Hexagonal Ta3Nb2N5 from first principles

The starting structure is that of TaN (P-6m2), with 2/5 of the Ta replaced by Nb in one ordered arrangement.

The geometry is from PBEsol (our DFT code, 420 eV cutoff) under symmetry constraints. Values from the machine-learned potential SevenNet-0 follow a separate relaxation.

Computing times, on virtual CPUs of a shared Intel Xeon server
Method | k-points | One run
PBEsol (our DFT code) | 13×13×3 | 64 s on 1 CPU
r2SCAN (our DFT code) | 13×13×3 | 77 s on 1 CPU
OFR2 (VASP) | 13×13×3 | not given
HSE06 (our DFT code) | 12×12×3 | 80 s on 6 CPUs
SevenNet-0 | n/a | under 1 s on 1 CPU
PBEsol+DMFT (w2dynamics) | 18×18×4 | not given
One run is the wall time to compute the 10-atom cell from scratch, at fixed geometry with those k-points, plus any analysis of its bands, orbitals and charges, which differs between methods. DMFT's k-points and times are for primitive cells, which can have fewer atoms, and one run covers its bands and all the iterations of its loop.

The density of states is a broadened average over interpolated bands, and can be 20% or more from the value at the Fermi level itself.

The crystal is hexagonal (P-6m2). Its primitive cell in extended XYZ format, in Å:
10
Lattice="2.9282 0 0 -1.4641 2.5359 0 0 0 14.3316" pbc="T T T"
N 1.464 0.845 10.041
N 1.464 0.845 12.898
N 1.464 0.845 1.434
N 1.464 0.845 4.291
N 1.464 0.845 7.166
Nb 0 0 5.736
Nb 0 0 8.596
Ta 0 0 11.461
Ta 0 0 0
Ta 0 0 2.87

Property | PBEsol | SevenNet-0
Formation energy (eV/atom) | −1.333 | −1.012
Volume per atom (Å³) | 10.64 | 11.01
Bulk modulus (GPa) | 353 | 333
Density of states at E_F (states/eV per atom) | 0.08 | n/a
Shear modulus (GPa) | 246 | 152
Debye temperature from elasticity (K) | 665 | 532
Highest phonon at Γ (cm⁻¹) | 626 | 605

It has no band gap in PBEsol, and the states at the Fermi level are mainly Ta d and Nb d. Dynamical mean-field theory (PBEsol+DMFT in w2dynamics; U = 3.1 eV and J = 0.48 eV on Nb d; a static U of 6 eV on N p) describes the paramagnet at 600 K. Such results depend on U and J, and some true Mott insulators stay metals. The paramagnet is a Fermi liquid. It has a mass enhancement of 1.0 and no large unscreened d moment.

At 0 K, PBEsol finds no imaginary vibration in a supercell of 500 atoms.